Computed properties of In2BiSb3 (P-6m2)

This crystal was built from TlBi2 (P6/mmm) by replacing Tl by In, then replacing 75% of the Bi by Sb in an ordered pattern.

Method
r2SCAN: meta-GGA DFT (VASP), gave the structure
PBEsol: plane-wave DFT (VASP), relaxed for itself
PET-OMat-S: machine-learned potential, relaxed for itself

Computing times, on virtual CPUs of a shared Intel Xeon server
Method | k-points | One run
r2SCAN (VASP) | 7×7×6 | 3.6 min on 1 CPU
PBEsol (VASP) | 7×7×6 | 70 s on 1 CPU
r2SCAN+rVV10 (VASP) | 7×7×6 | 2 min on 2 CPUs
PET-OMat-S | n/a | under 1 s on 1 CPU
One run is the wall time to compute the 6-atom cell from scratch, at fixed geometry with those k-points, plus any analysis of its bands, orbitals and charges, which differs between methods.

A machine-learned potential finds that this structure, once disturbed, distorts and gains at least 29 meV per atom. The density of states is a broadened average over interpolated bands, and can be 20% or more from the value at the Fermi level itself. The k-mesh alone can make changes of about 3% in the density of states, so its trend here is hardly resolved.

Structure
{"space_group": "P-6m2 (No. 187)", "abc_angstrom": [5.619, 5.619, 6.316], "angles": [90, 90, 120], "sites": [["In", "2g", 0, 0, 0.2475], ["Sb", "1e", 0.6667, 0.3333, 0], ["Sb", "1f", 0.6667, 0.3333, 0.5], ["Sb", "1c", 0.3333, 0.6667, 0], ["Bi", "1d", 0.3333, 0.6667, 0.5]]}

Properties
Property | Method and value
Formation energy (eV/atom) | r2SCAN gives 0.141, PBEsol gives 0.060, PET-OMat-S gives 0.093
Volume per atom (Å³) | r2SCAN gives 28.79, PBEsol gives 27.63, PET-OMat-S gives 29.60
Density of states within 0.4 eV of E_F (states/eV per atom) | r2SCAN gives 0.50, PBEsol gives 0.53

It has no band gap in r2SCAN, and the states at the Fermi level are mainly Sb p and In p.

Stability
At 0 K, PET-OMat-S finds it unstable, with imaginary vibration at the zone centre (down to 62i cm⁻¹). In r2SCAN it is unstable against its elements.